Relaxed structures: Ta6CN5

Films of Ta6CN5 with (010) faces were cut to different thicknesses. Each has the bulk's composition, and bare surfaces. Indices refer to the conventional cell of the ordered crystal (Amm2). On the hexagonal axes of the simpler crystal in which C and N aren't told apart, (010) is of the type {10-10}. The in-plane lattice was held at the bulk's, and all atoms relaxed.

The (010) surface of Ta6CN5 (Amm2), 4.6 Å film, relaxed in PBE:
12
Lattice="5.8468 0 0 0 5.2274 0 0 0 16.5894" pbc="T T F"
N 2.923 3.744 6.533
N 0 3.702 6.581
Ta 1.458 5.062 6.916
Ta 4.389 5.062 6.916
N 0 0.599 8.295
C 2.923 0.675 8.295
Ta 0 2.664 8.295
Ta 2.923 2.739 8.295
Ta 1.458 5.062 9.674
Ta 4.389 5.062 9.674
N 0 3.702 10.008
N 2.923 3.744 10.056

The (010) surface of Ta6CN5 (Amm2), 9.1 Å film, relaxed in PBE:
24
Lattice="5.8468 0 0 0 5.2274 0 0 0 21.157" pbc="T T F"
N 2.923 3.854 6.368
N 0 3.794 6.502
Ta 1.47 5.02 6.94
Ta 4.377 5.02 6.94
Ta 0 2.627 8.221
Ta 2.923 2.689 8.194
C 2.923 0.613 8.327
N 0 0.588 8.373
Ta 1.47 5.214 9.842
Ta 4.377 5.214 9.842
N 0 3.597 10.033
N 2.923 3.589 10.035
N 0 0.983 11.124
N 2.923 0.975 11.122
Ta 1.47 2.601 11.315
Ta 4.377 2.601 11.315
N 0 3.201 12.784
C 2.923 3.227 12.83
Ta 0 0.014 12.936
Ta 2.923 0.075 12.963
Ta 1.47 2.406 14.218
Ta 4.377 2.406 14.218
N 0 1.18 14.655
N 2.923 1.24 14.789

The (010) surface of Ta6CN5 (Amm2), 13.7 Å film, relaxed in PBE:
36
Lattice="5.8468 0 0 0 5.2274 0 0 0 25.7246" pbc="T T F"
N 2.923 3.845 6.35
N 0 3.776 6.501
Ta 1.471 4.996 6.941
Ta 4.376 4.996 6.941
Ta 0 2.634 8.241
Ta 2.923 2.695 8.21
C 2.923 0.619 8.312
N 0 0.594 8.361
Ta 1.47 0.004 9.833
Ta 4.377 0.004 9.833
N 2.923 3.595 10.048
N 0 3.607 10.05
N 0 1.024 11.095
N 2.923 1.02 11.075
Ta 1.472 2.609 11.344
Ta 4.374 2.609 11.344
Ta 2.923 0.029 12.862
N 0 3.181 12.862
C 2.923 3.178 12.862
Ta 0 5.225 12.862
Ta 1.472 2.609 14.381
Ta 4.374 2.609 14.381
N 0 1.024 14.629
N 2.923 1.02 14.65
N 0 3.607 15.674
N 2.923 3.595 15.676
Ta 1.47 0.004 15.892
Ta 4.377 0.004 15.892
N 0 0.594 17.363
C 2.923 0.619 17.412
Ta 0 2.634 17.484
Ta 2.923 2.695 17.515
Ta 1.471 4.996 18.784
Ta 4.376 4.996 18.784
N 0 3.776 19.224
N 2.923 3.845 19.374
